Magnetic moments of TbCoBi3 (Pbcm)

The starting structure is that of PrCrSb3 (Pbcm), with Pr replaced by Tb, Cr replaced by Co, and Sb replaced by Bi.

VASP relaxed the atoms and the lattice in PBE, with PBE PAW potentials (Co, Tb_3, Bi), a 520 eV cutoff, Gaussian smearing of 0.1 eV and 2×4×4 k-points along the computed cell's own vectors. The spins are collinear and spin–orbit coupling is left out, so no moment has an orbital part. An atom's moment is the part within a sphere round it, so the atoms' moments needn't add up to the cell's. In a test, such moments on V to Ni lay typically 0.2 to 0.4 μB from measured ordered moments. In a test, a search of spin orders like the one below ended with antiparallel spins for three in four known antiferromagnets, and with parallel ones for seven in eight ferromagnets.

Computing times, on virtual CPUs of a shared Intel Xeon server
Method | k-points | Work | Runs | Total CPU time
PBE (VASP) | 2×4×4 | 1 cell of 20 atoms, relaxed | 7 | 6.9 h
A total includes any relaxation, mostly from another method's geometry, and further runs for band edges, spin states, other properties or references, whose cells and meshes can differ.

The 4f electrons of Tb are frozen in the core, as in Tb³⁺, so no computed moment includes theirs. By Hund's rules the free ion has 9 μB, from spin and orbit together, and a crystal's field can lower that. The PBE formation energy is against the pure elements, each relaxed by the same method, and has no fitted corrections. In a test on known compounds, such values lay typically 0.05 eV per atom from measured enthalpies, and over 0.18 in one case of ten. It doesn't show whether the crystal is stable against other compounds.

The crystal is orthorhombic (Pbcm). Its 20-atom cell in extended XYZ format, in Å:
20
Lattice="12.7139 0 0 0 6.4485 0 0 0 6.2331" pbc="T T T"
Co 1.37 1.612 0
Co 11.344 4.836 0
Co 11.344 4.836 3.117
Co 1.37 1.612 3.117
Tb 8.893 3.29 4.675
Tb 3.821 3.159 1.558
Tb 3.821 0.065 4.675
Tb 8.893 6.383 1.558
Bi 6.351 1.612 0
Bi 6.363 4.836 0
Bi 6.363 4.836 3.117
Bi 6.351 1.612 3.117
Bi 12.052 2.623 4.675
Bi 0.662 3.826 1.558
Bi 0.662 5.847 4.675
Bi 12.052 0.601 1.558
Bi 9.771 0.016 4.675
Bi 2.942 6.433 1.558
Bi 2.942 3.24 4.675
Bi 9.771 3.208 1.558

Spin moments in μB, without the 4f electrons of Tb, in the same order of atoms:
PBE: 0.91 −0.91 −0.91 0.91 −0.01 0.01 0.01 −0.01 0.00 0.00 0.00 0.00 0.01 −0.01 −0.01 0.01 −0.02 0.02 0.02 −0.02

Net spin moment of the 20-atom cell, without the 4f electrons of Tb: PBE gives 0.00 μB
Formation energy: PBE gives −0.255 eV/atom
Volume: PBE gives 25.55 Å³ per atom

In PBE the state given has antiparallel spins that cancel, and no gap or one of under 0.1 eV. Its spins started with sizes of 2.5 μB on Co. The crystal was first relaxed from a start with parallel spins, and two other patterns of signs were then tried at that geometry. The lower lay 14 meV per atom of Co below the first state, so it was relaxed in its turn and is the one given. The first had parallel spins, with a net moment of 2.81 μB for this cell. An order that wasn't tried may lie lower. The relaxation kept the symmetry of the atoms and their starting spins. Any distortions of under 0.02 Å were then averaged out.